Tetragonal CoAu6Si from first principles

CoAu6Si was built from FePd6Si (P4/mmm; itself made from Ni3Fe by substitution) by replacing Fe by Co, then replacing Pd by Au.

The geometry is from LDA (VASP, 450 eV cutoff) under symmetry constraints. Single-point runs followed with r2SCAN (VASP). Values from the machine-learned potential SevenNet-0 follow a separate relaxation.

Computing times, on virtual CPUs of a shared server
Method | k-points | One run
LDA (VASP) | 6×6×6 | 3.5 min on 8 CPUs
r2SCAN (VASP) | 6×6×6 | 18 min on 16 CPUs
SevenNet-0 | n/a | under 1 s on 1 CPU
One run is the wall time to compute the 16-atom cell from scratch, at fixed geometry with those k-points, plus any analysis of its bands, orbitals and charges, which differs between methods.

A machine-learned potential finds that this structure, once disturbed, distorts and gains at least 80 meV per atom. The density of states is a broadened average over interpolated bands, and can be 20% or more from the value at the Fermi level itself. Bulk CoAu6Si was computed with one antiparallel order, which can lower its symmetry. At its relaxed geometry under LDA, the parallel order ends within 15 meV per magnetic atom, so the true order is left open.

The crystal is tetragonal (P4/mmm). Its 16-atom cell in fractional coordinates:
a, b, c = 5.744, 5.744, 8.634 Å; α, β, γ = 70.57°, 70.57°, 90°
Si 0.25 0.25 0.5
Si 0.75 0.75 0.5
Co 0 0 0
Co 0.5 0.5 0
Au 0.5 0 0
Au 0.8727 0.8727 0.7545
Au 0.8727 0.3727 0.7545
Au 0.75 0.25 0.5
Au 0.1273 0.1273 0.2455
Au 0.1273 0.6273 0.2455
Au 0 0.5 0
Au 0.3727 0.3727 0.7545
Au 0.3727 0.8727 0.7545
Au 0.25 0.75 0.5
Au 0.6273 0.6273 0.2455
Au 0.6273 0.1273 0.2455

At 0 K, SevenNet-0 finds it unstable, with imaginary vibration at the zone centre (down to 37i cm⁻¹). In LDA it is unstable against its elements.

Property | LDA | SevenNet-0 | r2SCAN
Formation energy (eV/atom) | 0.197 | 0.186 | n/a
Volume per atom (Å³) | 15.71 | 17.34 | n/a
Density of states within 0.4 eV of E_F (states/eV per atom) | 0.78 | n/a | 0.60

It has no band gap in LDA.